Relaxed structures: In2PSb

In In2PSb, every In atom was replaced by Al or Ga. Each began in the structure of In2PSb, and the atoms and the lattice relaxed within its symmetry.

Ga2PSb (R-3m), relaxed in PBE (VASP):
{"group": "R-3m", "cell": {"a": 3.719, "c": 20.742}, "sites": [["Ga", "6c", 0, 0, 0.2335], ["P", "3b", 0, 0, 0.5], ["Sb", "3a", 0, 0, 0]]}

Ga2PSb (R-3m), held on the lattice of In2PSb, relaxed in PBE (VASP):
{"group": "R-3m", "cell": {"a": 4.002, "c": 21.679}, "sites": [["Ga", "6c", 0, 0, 0.2304], ["P", "3b", 0, 0, 0.5], ["Sb", "3a", 0, 0, 0]]}
